Relaxed structures: CdZnSSe

A uniaxial stress strained CdZnSSe along [001]. Positive strain is tensile. Indices refer to the conventional cell of the ordered crystal (Pmm2). On the tetragonal axes of the simpler crystal in which S and Se aren't told apart, [001] is of the type <001>. The atoms and the rest of the lattice relaxed, so that the only stress is the imposed one.

CdZnSSe (Pmm2), -1.6% uniaxial strain along [001], relaxed in PBE (VASP):
{"group": "Pmm2", "cell": {"a": 4.1, "b": 4.151, "c": 5.791}, "sites": [["Cd", "1d", 0.5, 0.5, 0.0137], ["S", "1c", 0.5, 0, 0.2734], ["Se", "1b", 0, 0.5, 0.7242], ["Zn", "1a", 0, 0, 0.4886]]}

CdZnSSe (Pmm2), -0.8% uniaxial strain along [001], relaxed in PBE (VASP):
{"group": "Pmm2", "cell": {"a": 4.087, "b": 4.138, "c": 5.838}, "sites": [["Cd", "1d", 0.5, 0.5, 0.0135], ["S", "1c", 0.5, 0, 0.2733], ["Se", "1b", 0, 0.5, 0.7244], ["Zn", "1a", 0, 0, 0.4887]]}

CdZnSSe (Pmm2), +0.8% uniaxial strain along [001], relaxed in PBE (VASP):
{"group": "Pmm2", "cell": {"a": 4.062, "b": 4.11, "c": 5.932}, "sites": [["Cd", "1d", 0.5, 0.5, 0.0133], ["S", "1c", 0.5, 0, 0.2733], ["Se", "1b", 0, 0.5, 0.7249], ["Zn", "1a", 0, 0, 0.4886]]}

CdZnSSe (Pmm2), +1.6% uniaxial strain along [001], relaxed in PBE (VASP):
{"group": "Pmm2", "cell": {"a": 4.05, "b": 4.097, "c": 5.979}, "sites": [["Cd", "1d", 0.5, 0.5, 0.0131], ["S", "1c", 0.5, 0, 0.2732], ["Se", "1b", 0, 0.5, 0.7251], ["Zn", "1a", 0, 0, 0.4887]]}

CdZnSSe (Pmm2), +1.6% uniaxial strain along [001], other dimensions held, relaxed in PBE (VASP):
{"group": "Pmm2", "cell": {"a": 4.075, "b": 4.123, "c": 5.979}, "sites": [["Cd", "1d", 0.5, 0.5, 0.0131], ["S", "1c", 0.5, 0, 0.273], ["Se", "1b", 0, 0.5, 0.7251], ["Zn", "1a", 0, 0, 0.4887]]}
